Relaxed structures from a DFT study of Cu on Y's site in Y2O3 (Ia-3)

They can include metastable forms and reference structures, such as a clean host or a free molecule. Learned potentials proposed many of the starting structures, and made any amorphous part.

A periodic cell (CuO48Y31, charge -3, atomic moments summing to 0.6 μB), relaxed in r2SCAN:
80
Lattice="0 0 -10.6087 0 10.6087 0 10.6087 0 0" pbc="T T T"
Y 5.281 5.294 -10.606
Y 7.944 7.618 -10.59
Y 2.608 8.341 -10.566
Y 5.344 10.601 -10.602
Y 2.587 2.966 -10.495
Cu 0.423 1.091 -10.21
O 3.949 1.415 -9.628
O 6.792 3.922 -9.584
O 1.483 6.685 -9.581
O 8.891 9.09 -9.36
O 9.481 1.568 -9.185
O 0.975 3.969 -9.187
O 6.313 6.778 -9.222
O 4.313 9.165 -9.219
O 6.706 1.048 -9.112
O 3.914 4.276 -9.082
O 9.204 6.298 -9.136
O 1.474 9.392 -8.935
Y 5.328 2.646 -8.317
Y 10.565 8.012 -8.324
Y 8.325 0.005 -7.974
Y 2.903 0.115 -8.048
Y 2.274 5.344 -7.957
Y 7.615 5.29 -7.969
Y 0.11 2.587 -7.647
Y 5.294 8.001 -7.615
O 9.229 4.264 -6.794
O 3.923 6.366 -6.793
O 6.68 9.587 -6.783
O 4.265 1.533 -6.678
O 6.348 3.818 -6.674
O 1.013 6.794 -6.683
O 1.394 1 -6.641
O 9.572 9.12 -6.62
O 9.142 1.396 -6.315
O 1.515 3.924 -6.326
O 6.79 6.688 -6.35
O 3.803 9.248 -6.346
Y 5.271 0.004 -5.321
Y 10.584 0.004 -5.255
Y 2.645 2.289 -5.265
Y 7.978 2.998 -5.302
Y 5.295 5.313 -5.303
Y 10.599 5.293 -5.321
Y 2.627 7.634 -5.33
Y 7.951 8.309 -5.3
O 6.768 1.387 -4.287
O 9.089 6.661 -4.285
O 1.469 9.224 -4.299
O 3.807 3.94 -4.244
O 1.037 1.491 -3.894
O 9.572 3.823 -3.921
O 4.244 6.807 -3.926
O 6.313 9.103 -3.946
O 3.913 1.027 -3.8
O 6.67 4.262 -3.81
O 1.374 6.324 -3.828
O 9.2 9.537 -3.784
Y 5.279 2.642 -2.983
Y 0.008 7.952 -2.987
Y 7.606 0.018 -2.659
Y 2.986 5.317 -2.615
Y 8.294 5.308 -2.649
Y 2.273 10.554 -2.594
Y 0.007 2.638 -2.284
Y 5.29 7.966 -2.295
O 9.094 1.237 -1.705
O 1.387 4.288 -1.455
O 6.648 6.324 -1.509
O 1.238 8.895 -1.512
O 3.975 9.591 -1.485
O 6.309 1.492 -1.386
O 4.254 3.814 -1.367
O 9.523 6.819 -1.399
O 1.577 1.397 -1.111
O 6.813 9.215 -1.075
O 9.1 3.981 -1.031
O 3.815 6.691 -1.019
Y 7.995 2.285 -0.044
Y 10.6 5.35 -0.008

A periodic cell (CuO48Y31, charge -4), relaxed in r2SCAN:
80
Lattice="0 0 -10.6087 0 10.6087 0 10.6087 0 0" pbc="T T T"
Y 2.66 8.305 -10.561
O 6.809 3.923 -9.597
O 1.528 6.636 -9.575
O 3.805 1.406 -9.537
O 8.918 9.123 -9.334
O 1.103 3.796 -9.227
O 9.253 6.305 -9.159
O 6.349 6.782 -9.238
O 4.34 9.145 -9.206
O 6.65 1.049 -9.118
O 9.394 1.704 -9.128
O 3.973 4.289 -9.113
O 1.528 9.388 -8.936
Y 5.328 2.655 -8.317
Y 10.601 8.011 -8.345
Y 8.327 0.065 -8
Y 2.324 5.31 -7.972
Y 7.639 5.306 -8.011
Y 3.005 10.596 -7.963
Y 0 2.67 -7.639
Y 5.349 7.974 -7.629
O 1.415 1.09 -6.836
O 9.241 4.293 -6.795
O 3.947 6.353 -6.807
O 6.699 9.593 -6.798
O 4.302 1.516 -6.671
O 6.372 3.817 -6.691
O 1.046 6.802 -6.71
O 9.611 9.133 -6.691
O 6.817 6.674 -6.374
O 9.153 1.418 -6.317
O 1.526 3.958 -6.339
O 3.85 9.228 -6.336
Y 0.025 0.015 -5.351
Y 7.986 8.331 -5.354
Y 5.336 0.001 -5.288
Y 2.667 2.31 -5.314
Y 7.991 2.995 -5.28
Y 0.015 5.349 -5.305
Y 5.327 5.312 -5.311
Y 2.625 7.626 -5.316
O 6.785 1.392 -4.302
O 3.829 3.936 -4.27
O 9.097 6.7 -4.284
O 1.469 9.244 -4.342
O 1.057 1.512 -3.997
O 4.271 6.807 -3.95
O 9.192 9.626 -4.003
O 9.613 3.852 -3.945
O 1.41 6.326 -3.861
O 6.354 9.082 -3.939
O 3.929 1.025 -3.833
O 6.691 4.256 -3.821
Y 5.32 2.611 -3.005
Y 10.507 8.081 -2.911
Y 3.009 5.35 -2.651
Y 8.346 5.283 -2.654
Y 7.725 10.505 -2.567
Y 2.294 10.571 -2.618
Y 0.078 2.644 -2.325
Y 5.295 7.978 -2.299
O 9.056 1.406 -1.82
O 1.396 8.814 -1.559
O 1.433 4.326 -1.485
O 6.706 6.34 -1.545
O 3.972 9.613 -1.497
O 6.29 1.464 -1.385
O 4.303 3.836 -1.399
O 9.631 6.647 -1.438
O 1.705 1.509 -1.245
O 9.148 3.971 -1.011
O 3.865 6.686 -1.027
O 6.651 9.183 -0.998
Cu 9.76 9.764 -0.764
Y 8.015 2.297 -0.061
Y 8.056 7.685 -0.117
Y 5.295 0.016 -0.005
Y 2.675 2.993 -0.035
Y 0.033 5.289 -0.008
Y 5.354 5.32 -0.02

A periodic cell (CuO96Y63, atomic moments summing to 1.9 μB), relaxed in r2SCAN:
160
Lattice="-10.6087 -10.6087 0 -10.6087 0 -10.6087 0 -10.6087 -10.6087" pbc="T T T"
O -12.009 -11.927 -20.293
O -14.859 -14.404 -19.849
O -17.295 -16.961 -19.721
Y -13.598 -15.9 -18.572
Y -12.857 -10.626 -18.618
Y -15.908 -13.254 -18.225
Y -10.586 -7.98 -18.247
O -17.294 -14.863 -17.405
O -14.521 -11.647 -17.424
O -9.229 -9.57 -17.385
O -16.961 -19.722 -17.295
O -14.863 -17.405 -17.294
O -11.648 -12.104 -17.322
O -19.722 -17.296 -16.96
O -14.424 -14.537 -16.961
O -12.1 -9.233 -16.997
Y -13.254 -18.224 -15.908
Y -15.918 -15.918 -15.918
Y -18.572 -13.598 -15.901
Y -13.264 -12.915 -15.93
Y -10.618 -10.611 -15.912
Y -7.955 -8.3 -15.905
O -14.404 -19.849 -14.859
O -17.405 -17.294 -14.862
O -12.108 -14.541 -14.876
O -9.124 -11.987 -14.87
O -14.417 -9.233 -14.871
O -11.648 -17.425 -14.521
O -16.961 -14.424 -14.537
O -14.876 -12.108 -14.541
O -9.572 -9.12 -14.532
O -11.649 -6.799 -14.538
O -14.537 -16.962 -14.424
O -19.848 -14.859 -14.404
O -9.233 -14.873 -14.416
O -11.997 -11.656 -14.431
O -6.678 -9.568 -14.417
Y -15.9 -18.572 -13.598
Y -10.615 -13.264 -13.611
Y -18.224 -15.907 -13.254
Y -12.916 -15.93 -13.265
Y -13.611 -10.616 -13.263
Y -8.304 -10.608 -13.261
Y -12.916 -5.31 -13.261
Y -2.971 -10.632 -13.237
Y -10.627 -18.618 -12.857
Y -15.93 -13.264 -12.915
Y -5.311 -13.262 -12.917
Y -10.609 -7.956 -12.913
O -9.233 -17 -12.1
O -14.541 -14.876 -12.108
O -17.322 -11.648 -12.103
O -6.685 -11.646 -12.098
O -11.99 -9.569 -12.103
O -9.23 -6.347 -12.094
O -11.927 -20.294 -12.009
O -11.656 -14.432 -11.997
O -9.571 -12.103 -11.99
O -14.87 -9.124 -11.986
O -4.217 -9.117 -11.984
O -6.345 -6.801 -11.983
O -11.647 -3.831 -11.988
O -20.294 -12.008 -11.927
O -14.431 -11.997 -11.656
O -12.104 -17.322 -11.649
O -17.424 -14.521 -11.647
O -6.8 -14.539 -11.649
O -3.832 -11.989 -11.647
O -9.115 -9.227 -11.647
O -12.097 -6.683 -11.645
Y -7.98 -18.246 -10.585
Y -10.611 -15.914 -10.617
Y -13.263 -13.612 -10.615
Y -18.618 -12.857 -10.626
Y -7.957 -12.914 -10.609
Y -15.912 -10.618 -10.61
Y -10.609 -10.609 -10.609
Y -5.305 -10.599 -10.607
Y -2.598 -8.36 -10.59
Y -13.261 -8.303 -10.608
Y -7.954 -7.606 -10.602
Y -10.606 -5.303 -10.6
Y -5.304 -5.304 -10.608
Y -13.237 -2.97 -10.631
O -9.12 -14.533 -9.572
O -12.103 -11.99 -9.57
O -17.385 -9.229 -9.569
O -6.786 -9.22 -9.561
O -14.417 -6.678 -9.568
O -3.792 -6.697 -9.569
O -9.113 -3.895 -9.568
O -0.926 -9.207 -9.287
O -9.569 -17.386 -9.228
O -14.872 -14.417 -9.233
O -16.999 -12.101 -9.233
O -6.347 -12.093 -9.231
O -11.647 -9.114 -9.228
O -9.561 -6.785 -9.22
O -9.289 -0.923 -9.21
O -11.987 -14.871 -9.123
O -9.228 -11.648 -9.115
O -14.533 -9.571 -9.119
O -3.895 -9.569 -9.114
O -6.676 -6.342 -9.109
O -11.984 -4.217 -9.116
Y -10.59 -2.598 -8.361
Y -10.608 -13.261 -8.304
Y -15.907 -7.955 -8.3
Y -5.288 -7.953 -8.302
Y -8.3 -15.907 -7.955
Y -18.246 -10.585 -7.979
Y -12.913 -10.609 -7.957
Y -7.606 -10.602 -7.954
Y -8.302 -5.287 -7.953
Y -2.993 -5.31 -7.962
Y -10.602 -7.953 -7.607
Y -5.316 -2.645 -7.619
O -14.538 -11.65 -6.8
O -9.22 -9.56 -6.787
O -1.369 -6.358 -6.812
O -11.984 -6.345 -6.801
O -6.68 -4.256 -6.793
O -9.568 -14.417 -6.678
O -11.645 -12.097 -6.685
O -6.342 -9.109 -6.676
O -4.256 -6.794 -6.679
O -9.569 -3.792 -6.696
O -3.812 -3.924 -6.354
O -6.813 -1.369 -6.358
O -6.801 -11.983 -6.346
O -12.093 -9.23 -6.347
O -9.109 -6.676 -6.342
Y -13.262 -12.917 -5.312
Y -10.599 -10.606 -5.305
Y -5.305 -10.609 -5.304
Y -7.953 -8.301 -5.287
Y -2.645 -7.618 -5.315
Y -10.609 -5.304 -5.304
Y -5.3 -5.3 -5.299
Y 0 -5.304 -5.304
Y -7.963 -2.993 -5.309
Y -5.304 0 -5.304
O -6.793 -6.68 -4.255
O -1.495 -3.92 -4.256
O -9.117 -11.984 -4.218
O -9.569 -9.113 -3.895
O -6.354 -3.812 -3.923
O -4.256 -1.496 -3.922
O -11.988 -11.647 -3.832
O -6.697 -9.569 -3.792
O -3.924 -6.354 -3.811
Y -10.632 -13.237 -2.971
Y -5.309 -7.962 -2.992
Y -8.36 -10.591 -2.599
Y -7.619 -5.316 -2.644
O -3.921 -4.256 -1.495
O -6.358 -6.813 -1.368
O -9.208 -9.29 -0.924
Y -5.304 -5.304 0
Cu 0.001 -0.002 -0.003

A periodic cell (CuO96Y63, charge +2), relaxed in r2SCAN:
160
Lattice="-10.6087 -10.6087 0 -10.6087 0 -10.6087 0 -10.6087 -10.6087" pbc="T T T"
O -11.905 -11.875 -20.371
O -14.853 -14.398 -19.855
O -17.309 -16.966 -19.729
Y -13.6 -15.897 -18.566
Y -12.88 -10.641 -18.583
Y -15.921 -13.26 -18.224
Y -10.557 -7.961 -18.23
O -17.299 -14.867 -17.404
O -14.521 -11.652 -17.428
O -9.226 -9.576 -17.394
O -16.966 -19.729 -17.308
O -14.867 -17.403 -17.299
O -11.652 -12.107 -17.344
O -19.73 -17.308 -16.966
O -14.428 -14.535 -16.964
O -12.106 -9.234 -17.047
Y -13.261 -18.223 -15.92
Y -15.916 -15.915 -15.916
Y -18.566 -13.599 -15.897
Y -13.266 -12.925 -15.921
Y -10.61 -10.614 -15.906
Y -7.95 -8.305 -15.891
O -14.399 -19.854 -14.853
O -17.404 -17.299 -14.867
O -12.109 -14.543 -14.872
O -9.127 -11.985 -14.874
O -14.412 -9.234 -14.876
O -11.653 -17.428 -14.52
O -16.964 -14.427 -14.535
O -14.872 -12.109 -14.543
O -9.574 -9.12 -14.538
O -11.65 -6.801 -14.542
O -14.536 -16.964 -14.428
O -19.855 -14.853 -14.398
O -9.235 -14.877 -14.411
O -11.992 -11.653 -14.442
O -6.675 -9.567 -14.416
Y -15.897 -18.565 -13.6
Y -10.613 -13.263 -13.606
Y -18.224 -15.92 -13.261
Y -12.925 -15.92 -13.266
Y -2.986 -10.66 -13.255
Y -13.606 -10.613 -13.263
Y -8.307 -10.61 -13.256
Y -12.913 -5.325 -13.266
Y -10.642 -18.584 -12.879
Y -15.921 -13.266 -12.925
Y -5.326 -13.267 -12.912
Y -10.607 -7.961 -12.91
O -9.234 -17.048 -12.106
O -14.543 -14.872 -12.109
O -17.344 -11.651 -12.108
O -6.679 -11.642 -12.096
O -11.989 -9.567 -12.104
O -9.232 -6.342 -12.09
O -11.654 -14.441 -11.992
O -9.568 -12.104 -11.989
O -14.875 -9.127 -11.985
O -4.17 -9.11 -11.983
O -6.34 -6.806 -11.982
O -11.641 -3.822 -11.991
O -11.878 -20.37 -11.905
O -20.371 -11.907 -11.877
O -12.108 -17.343 -11.651
O -17.429 -14.521 -11.652
O -14.442 -11.992 -11.653
O -6.801 -14.542 -11.649
O -3.823 -11.991 -11.641
O -9.112 -9.228 -11.649
O -12.096 -6.678 -11.642
Y -13.255 -2.985 -10.66
Y -7.962 -18.231 -10.557
Y -10.614 -15.906 -10.61
Y -13.264 -13.606 -10.613
Y -18.584 -12.88 -10.642
Y -7.961 -12.91 -10.607
Y -15.906 -10.61 -10.614
Y -10.609 -10.608 -10.608
Y -5.312 -10.607 -10.603
Y -13.256 -8.306 -10.61
Y -2.634 -8.337 -10.576
Y -7.954 -7.611 -10.604
Y -10.603 -5.311 -10.607
Y -5.304 -5.304 -10.608
O -9.121 -14.538 -9.574
O -12.105 -11.988 -9.568
O -17.394 -9.226 -9.576
O -6.776 -9.225 -9.563
O -14.416 -6.674 -9.567
O -3.788 -6.696 -9.564
O -9.109 -3.873 -9.565
O -0.847 -9.31 -9.339
O -9.34 -0.846 -9.311
O -9.576 -17.394 -9.225
O -14.877 -14.411 -9.234
O -17.048 -12.107 -9.234
O -6.343 -12.09 -9.231
O -11.65 -9.112 -9.228
O -9.564 -6.775 -9.225
O -11.986 -14.874 -9.127
O -9.228 -11.649 -9.112
O -14.539 -9.574 -9.12
O -3.873 -9.565 -9.109
O -6.674 -6.345 -9.108
O -11.983 -4.168 -9.111
Y -10.611 -13.256 -8.306
Y -5.297 -7.951 -8.291
Y -15.892 -7.949 -8.305
Y -10.575 -2.633 -8.337
Y -8.305 -15.891 -7.95
Y -18.231 -10.556 -7.962
Y -12.911 -10.607 -7.961
Y -7.611 -10.603 -7.953
Y -8.292 -5.297 -7.951
Y -2.993 -5.296 -7.956
Y -10.604 -7.953 -7.611
Y -5.32 -2.651 -7.617
O -14.543 -11.65 -6.801
O -9.226 -9.563 -6.775
O -1.362 -6.363 -6.818
O -11.983 -6.34 -6.806
O -6.682 -4.253 -6.789
O -9.567 -14.415 -6.674
O -11.643 -12.096 -6.678
O -6.345 -9.108 -6.674
O -4.253 -6.789 -6.682
O -9.564 -3.788 -6.696
O -6.819 -1.362 -6.364
O -6.806 -11.982 -6.34
O -12.09 -9.231 -6.342
O -9.109 -6.674 -6.345
O -3.813 -3.918 -6.349
Y -13.267 -12.912 -5.325
Y -10.607 -10.602 -5.311
Y -5.305 -10.608 -5.304
Y -7.951 -8.292 -5.296
Y -2.652 -7.617 -5.319
Y -10.609 -5.304 -5.304
Y -5.302 -5.301 -5.301
Y 0 -5.304 -5.304
Y -7.957 -2.993 -5.296
Y -5.304 0 -5.304
O -6.79 -6.682 -4.252
O -1.488 -3.908 -4.25
O -9.111 -11.982 -4.17
O -9.566 -9.109 -3.873
O -6.35 -3.813 -3.917
O -4.251 -1.487 -3.908
O -11.991 -11.641 -3.822
O -6.697 -9.564 -3.788
O -3.918 -6.35 -3.813
Y -10.66 -13.255 -2.986
Y -5.297 -7.956 -2.993
Y -7.618 -5.319 -2.651
Y -8.338 -10.575 -2.632
O -3.909 -4.25 -1.488
O -6.364 -6.818 -1.361
O -9.312 -9.341 -0.845
Y -5.304 -5.304 0
Cu 0 0.001 0.001

A periodic cell (CuO96Y63, charge -3, atomic moments summing to 0.4 μB), relaxed in r2SCAN:
160
Lattice="-10.6087 -10.6087 0 -10.6087 0 -10.6087 0 -10.6087 -10.6087" pbc="T T T"
O -12.323 -12.138 -19.972
O -14.89 -14.445 -19.838
O -17.283 -16.948 -19.713
Y -13.601 -15.916 -18.567
Y -12.899 -10.582 -18.611
Y -15.888 -13.249 -18.224
Y -10.617 -7.978 -18.244
O -17.278 -14.86 -17.398
O -14.532 -11.639 -17.383
O -9.21 -9.563 -17.379
O -16.948 -19.721 -17.287
O -14.864 -17.401 -17.277
O -11.619 -12.096 -17.243
O -14.408 -14.53 -16.953
O -19.712 -17.277 -16.94
O -12.071 -9.228 -16.889
Y -13.257 -18.227 -15.889
Y -15.906 -15.906 -15.907
Y -10.617 -15.909 -15.919
Y -18.567 -13.6 -15.914
Y -13.247 -12.901 -15.92
Y -10.601 -10.605 -15.913
Y -7.958 -8.29 -15.913
O -14.446 -19.843 -14.889
O -17.401 -17.281 -14.866
O -12.099 -14.526 -14.865
O -9.104 -11.993 -14.855
O -14.431 -9.231 -14.864
O -11.646 -17.387 -14.533
O -16.953 -14.414 -14.531
O -14.863 -12.096 -14.528
O -9.553 -9.111 -14.521
O -11.658 -6.802 -14.532
O -14.532 -16.955 -14.409
O -19.84 -14.879 -14.433
O -9.235 -14.873 -14.425
O -11.98 -11.648 -14.399
O -6.691 -9.568 -14.425
Y -15.918 -18.574 -13.599
Y -10.608 -13.26 -13.601
Y -18.226 -15.9 -13.259
Y -12.908 -15.912 -13.25
Y -13.599 -10.607 -13.261
Y -8.296 -10.611 -13.259
Y -3.001 -10.604 -13.258
Y -12.936 -5.31 -13.265
Y -10.63 -18.597 -12.904
Y -15.903 -13.256 -12.915
Y -5.315 -13.272 -12.934
Y -10.609 -7.957 -12.924
O -12.148 -19.975 -12.313
O -9.224 -16.935 -12.072
O -14.526 -14.867 -12.096
O -19.995 -12.285 -12.106
O -6.7 -11.673 -12.105
O -17.239 -11.636 -12.108
O -11.983 -9.567 -12.096
O -9.23 -6.354 -12.111
O -11.644 -14.403 -11.979
O -9.57 -12.099 -11.98
O -4.353 -9.153 -11.994
O -14.86 -9.111 -11.987
O -6.359 -6.795 -11.992
O -11.675 -3.828 -12.001
O -17.385 -14.54 -11.652
O -6.811 -14.545 -11.656
O -3.839 -12.011 -11.674
O -12.104 -6.692 -11.66
O -12.101 -17.239 -11.626
O -14.398 -11.985 -11.647
O -9.121 -9.233 -11.649
Y -7.968 -18.226 -10.587
Y -10.607 -15.919 -10.599
Y -13.258 -13.605 -10.603
Y -18.576 -12.936 -10.614
Y -7.961 -12.929 -10.606
Y -15.908 -10.608 -10.607
Y -10.609 -10.61 -10.606
Y -5.306 -10.626 -10.612
Y -13.258 -8.296 -10.608
Y -2.618 -8.334 -10.64
Y -7.961 -7.616 -10.61
Y -10.614 -5.298 -10.622
Y -5.3 -5.318 -10.613
Y -13.27 -2.99 -10.601
Cu -20.155 -10.39 -10.342
O -9.116 -14.524 -9.551
O -12.1 -11.986 -9.562
O -17.351 -9.204 -9.564
O -6.824 -9.241 -9.569
O -14.422 -6.69 -9.564
O -3.833 -6.693 -9.579
O -9.129 -3.944 -9.576
O -9.552 -17.372 -9.209
O -14.873 -14.43 -9.233
O -16.936 -12.082 -9.226
O -6.364 -12.118 -9.225
O -11.649 -9.12 -9.228
O -9.575 -6.807 -9.236
O -11.991 -14.865 -9.106
O -9.237 -11.652 -9.114
O -14.518 -9.56 -9.111
O -3.981 -9.595 -9.124
O -1.221 -8.944 -9.117
O -6.696 -6.352 -9.123
O -11.992 -4.339 -9.141
O -9.222 -1.106 -9.039
Y -10.612 -13.264 -8.29
Y -15.903 -7.954 -8.29
Y -5.305 -7.974 -8.317
Y -10.675 -2.62 -8.331
Y -18.228 -10.592 -7.967
Y -12.924 -10.612 -7.953
Y -7.62 -10.613 -7.954
Y -8.32 -5.299 -7.967
Y -2.996 -5.335 -7.969
Y -8.291 -15.911 -7.947
Y -10.612 -7.958 -7.613
Y -5.313 -2.657 -7.625
O -14.541 -11.662 -6.805
O -9.242 -9.573 -6.801
O -11.993 -6.358 -6.791
O -1.383 -6.343 -6.788
O -6.694 -4.269 -6.807
O -9.564 -14.419 -6.682
O -11.663 -12.105 -6.686
O -6.359 -9.121 -6.686
O -4.268 -6.815 -6.692
O -9.583 -3.818 -6.694
O -6.792 -11.99 -6.35
O -3.826 -3.945 -6.36
O -6.803 -1.384 -6.353
O -12.112 -9.23 -6.349
O -9.123 -6.689 -6.349
Y -13.27 -12.938 -5.307
Y -10.628 -10.611 -5.29
Y -5.304 -10.61 -5.306
Y -7.97 -8.315 -5.296
Y -2.649 -7.625 -5.309
Y -5.317 -5.32 -5.316
Y -0.006 -5.311 -5.308
Y -7.972 -2.997 -5.323
Y -5.314 -0.011 -5.307
O -9.138 -11.989 -4.321
O -6.808 -6.696 -4.263
O -1.514 -3.951 -4.275
O -4.287 -1.522 -3.955
O -9.575 -9.13 -3.935
O -6.364 -3.831 -3.94
O -12.007 -11.677 -3.825
O -6.693 -9.582 -3.817
O -3.942 -6.358 -3.822
Y -10.608 -13.261 -2.983
Y -5.322 -7.97 -2.991
Y -7.629 -5.319 -2.651
Y -8.319 -10.66 -2.635
O -3.958 -4.285 -1.516
O -6.352 -6.803 -1.377
O -9.064 -9.193 -1.106
Y -5.31 -5.311 -0.005

A periodic cell (CuO96Y63, charge -1, atomic moments summing to 1 μB), relaxed in r2SCAN:
160
Lattice="-10.6087 -10.6087 0 -10.6087 0 -10.6087 0 -10.6087 -10.6087" pbc="T T T"
O -12.229 -12.095 -20.072
O -14.879 -14.434 -19.832
O -17.278 -16.942 -19.705
Y -13.606 -15.918 -18.561
Y -12.882 -10.649 -18.593
Y -10.592 -7.995 -18.253
Y -15.901 -13.262 -18.213
O -17.29 -14.865 -17.389
O -14.53 -11.657 -17.392
O -9.226 -9.565 -17.379
O -16.963 -19.724 -17.287
O -14.865 -17.414 -17.278
O -11.632 -12.109 -17.257
O -19.72 -17.295 -16.954
O -12.088 -9.228 -16.97
O -14.417 -14.54 -16.945
Y -13.248 -18.227 -15.897
Y -15.912 -15.919 -15.903
Y -18.571 -13.6 -15.894
Y -13.259 -12.917 -15.906
Y -10.615 -10.605 -15.902
Y -7.952 -8.299 -15.904
O -14.404 -19.851 -14.857
O -17.399 -17.294 -14.855
O -12.104 -14.541 -14.859
O -9.115 -11.984 -14.862
O -14.415 -9.231 -14.871
O -11.642 -17.413 -14.519
O -16.957 -14.422 -14.526
O -14.878 -12.104 -14.524
O -9.56 -9.115 -14.522
O -11.652 -6.802 -14.543
O -14.527 -16.963 -14.408
O -19.849 -14.859 -14.4
O -9.229 -14.863 -14.428
O -11.992 -11.653 -14.402
O -6.673 -9.567 -14.41
Y -15.893 -18.576 -13.591
Y -10.609 -13.265 -13.604
Y -18.224 -15.908 -13.25
Y -13.619 -10.612 -13.256
Y -8.297 -10.609 -13.256
Y -12.92 -5.306 -13.27
Y -12.903 -15.933 -13.247
Y -2.95 -10.621 -13.234
Y -10.576 -18.605 -12.872
Y -15.935 -13.258 -12.9
Y -5.301 -13.26 -12.925
Y -10.612 -7.959 -12.916
O -11.91 -20.245 -12.051
O -9.231 -16.905 -12.092
O -14.539 -14.871 -12.103
O -17.322 -11.647 -12.105
O -6.676 -11.645 -12.096
O -11.993 -9.57 -12.1
O -9.229 -6.361 -12.104
O -11.656 -14.419 -11.983
O -9.563 -12.105 -11.984
O -14.883 -9.115 -11.989
O -4.215 -9.124 -11.98
O -6.342 -6.802 -11.983
O -11.653 -3.827 -11.992
O -20.289 -11.973 -11.938
O -6.797 -14.528 -11.655
O -3.816 -12.002 -11.666
O -12.108 -6.691 -11.659
O -12.084 -17.316 -11.635
O -17.431 -14.52 -11.639
O -14.439 -11.985 -11.64
O -9.117 -9.233 -11.645
Y -7.958 -18.212 -10.617
Y -10.605 -15.91 -10.604
Y -13.267 -13.603 -10.61
Y -7.947 -12.914 -10.607
Y -18.653 -12.844 -10.623
Y -15.941 -10.603 -10.61
Y -10.609 -10.609 -10.609
Y -5.277 -10.615 -10.607
Y -2.564 -8.374 -10.593
Y -13.271 -8.304 -10.61
Y -7.951 -7.614 -10.607
Y -10.612 -5.308 -10.612
Y -5.304 -5.304 -10.609
Y -13.259 -3.005 -10.6
O -9.109 -14.527 -9.558
O -12.1 -11.985 -9.572
O -17.401 -9.216 -9.551
O -6.779 -9.233 -9.577
O -14.42 -6.689 -9.562
O -3.787 -6.697 -9.578
O -9.133 -3.902 -9.583
O -0.932 -9.241 -9.276
O -9.564 -17.391 -9.224
O -14.876 -14.416 -9.234
O -17.002 -12.094 -9.238
O -6.335 -12.102 -9.228
O -11.654 -9.113 -9.234
O -9.561 -6.798 -9.234
O -9.306 -0.975 -9.165
O -11.989 -14.857 -9.113
O -9.224 -11.647 -9.117
O -14.541 -9.573 -9.121
O -3.897 -9.571 -9.111
O -6.679 -6.347 -9.114
O -11.987 -4.312 -9.124
Y -10.605 -13.258 -8.301
Y -15.916 -7.958 -8.292
Y -5.282 -7.96 -8.317
Y -10.641 -2.613 -8.345
Y -18.267 -10.597 -7.983
Y -12.92 -10.608 -7.961
Y -7.598 -10.606 -7.961
Y -8.314 -5.285 -7.97
Y -2.993 -5.31 -7.967
Y -8.297 -15.912 -7.947
Y -10.608 -7.953 -7.614
Y -5.324 -2.642 -7.626
O -14.544 -11.651 -6.807
O -9.225 -9.565 -6.815
O -11.988 -6.355 -6.789
O -1.368 -6.358 -6.817
O -6.689 -4.255 -6.809
O -9.566 -14.415 -6.674
O -11.657 -12.103 -6.696
O -6.339 -9.114 -6.693
O -4.261 -6.796 -6.691
O -9.575 -3.805 -6.698
O -12.102 -9.234 -6.355
O -9.114 -6.677 -6.358
O -3.818 -3.924 -6.362
O -6.814 -1.367 -6.36
O -6.802 -11.987 -6.346
Y -13.265 -12.919 -5.313
Y -10.602 -10.613 -5.315
Y -5.304 -10.609 -5.304
Y -7.958 -8.301 -5.311
Y -2.647 -7.618 -5.322
Y -10.608 -5.305 -5.304
Y -5.306 -5.299 -5.314
Y 0 -5.305 -5.304
Y -7.969 -2.991 -5.32
Y -5.304 0 -5.304
O -6.8 -6.677 -4.272
O -1.497 -3.922 -4.263
O -9.129 -11.99 -4.246
O -9.585 -9.108 -3.961
O -6.352 -3.804 -3.939
O -4.254 -1.494 -3.93
O -11.991 -11.653 -3.839
O -6.687 -9.56 -3.825
O -3.928 -6.352 -3.828
Y -10.626 -13.222 -2.964
Y -5.316 -7.956 -3.004
Y -7.611 -5.299 -2.656
Y -8.335 -10.567 -2.624
O -3.939 -4.276 -1.511
O -6.338 -6.783 -1.384
O -8.986 -9.121 -1.147
Y -5.304 -5.304 0
Cu -0.002 -0.005 -0.002
